Relaxed structures: LaYN2

Shear strain was applied to LaYN2 between [010] and [001]. The strain is the decrease of the right angle between them, in hundredths of a radian. Indices refer to the conventional cell of the ordered crystal (C2/m). On the cubic axes of the simpler crystal in which Y and La aren't told apart, [001] is of the type <211> and [010] is of the type <110>. Only the atoms relaxed in the strained cells.

LaYN2 (C2/m), unstable to distortion according to a learned potential, relaxed in PBE (Quantum ESPRESSO):
{"group": "C2/m", "cell": {"a": 11.981, "b": 3.61, "c": 6.313, "beta": 100.41}, "sites": [["La", "4i", 0.1238, 0.5, 0.8714], ["N", "2a", 0, 0, 0], ["N", "2d", 0, 0.5, 0.5], ["N", "4i", 0.2457, 0.5, 0.2715], ["Y", "4i", 0.1279, 0, 0.3819]]}

LaYN2 (C2/m), +0.75% shear strain between [010] and [001], relaxed in PBE (Quantum ESPRESSO):
{"group": "P-1", "cell": {"a": 3.61, "b": 6.254, "c": 6.313, "alpha": 99.84, "beta": 90.43, "gamma": 106.7}, "sites": [["La", "2i", 0.3763, 0.7524, 0.1286], ["N", "1a", 0, 0, 0], ["N", "1f", 0.5, 0, 0.5], ["N", "2i", 0.2556, 0.5086, 0.7285], ["Y", "2i", 0.1284, 0.2558, 0.3819]]}

LaYN2 (C2/m), +1.5% shear strain between [010] and [001], relaxed in PBE (Quantum ESPRESSO):
{"group": "P-1", "cell": {"a": 3.61, "b": 6.252, "c": 6.313, "alpha": 99.72, "beta": 90.86, "gamma": 106.63}, "sites": [["La", "2i", 0.3764, 0.7525, 0.1286], ["N", "1a", 0, 0, 0], ["N", "1f", 0.5, 0, 0.5], ["N", "2i", 0.257, 0.5086, 0.7285], ["Y", "2i", 0.1288, 0.2558, 0.3819]]}

LaYN2 (C2/m), +2.25% shear strain between [010] and [001], relaxed in PBE (Quantum ESPRESSO):
{"group": "P-1", "cell": {"a": 3.61, "b": 6.25, "c": 6.313, "alpha": 99.6, "beta": 91.29, "gamma": 106.56}, "sites": [["La", "2i", 0.3765, 0.7525, 0.1285], ["N", "1a", 0, 0, 0], ["N", "1f", 0.5, 0, 0.5], ["N", "2i", 0.2584, 0.5087, 0.7285], ["Y", "2i", 0.1293, 0.2558, 0.3819]]}
